Crystal record: ZrSn3S7Te (R3m)

ZrSn3S7Te was derived from TiSn3S7Te (R3m; itself made from SnS2 by substitution) by replacing Ti by Zr.

Structure relaxed by PBE in the program VASP. Relaxed separately: the machine-learned potential SevenNet-0.

Computing times, on virtual CPUs of a shared server
Method | k-points | One run
PBE (VASP) | 5×5×5 | 2.9 min on 4 CPUs
SevenNet-0 | n/a | under 1 s on 1 CPU
One run is the wall time to compute the 12-atom cell from scratch, at fixed geometry with those k-points, plus any analysis of its bands, orbitals and charges, which differs between methods.

Spin-orbit coupling is left out of the properties listed below, though the crystal holds Te. The formation energy's elemental references include the S8 molecule.

The crystal is trigonal (R3m). Its primitive cell in fractional coordinates:
a, b, c = 7.499, 7.499, 7.499 Å; α, β, γ = 61.61°, 61.61°, 61.61°
S 0.3851 0.8564 0.3851
S 0.3851 0.3851 0.8564
S 0.8564 0.3851 0.3851
S 0.8696 0.3943 0.8696
S 0.8696 0.8696 0.3943
S 0.3943 0.8696 0.8696
S 0.8728 0.8728 0.8728
Zr 0.6282 0.6282 0.6282
Sn 0.6292 0.1215 0.6292
Sn 0.6292 0.6292 0.1215
Sn 0.1215 0.6292 0.6292
Te 0.3588 0.3588 0.3588

Zr has 6 S at 2.59 to 2.61 Å; Sn has 5 S at 2.61 to 2.64 and 1 Te at 2.90 Å.

Method | Band gap (eV) | Formation energy (eV/atom) | Volume per atom (Å³) | Bulk modulus (GPa)
PBE | 0.22 | −0.562 | 25.75 | n/a
SevenNet-0 | n/a | −0.630 | 25.21 | 29

At 0 K, SevenNet-0 finds no imaginary vibration at the zone centre.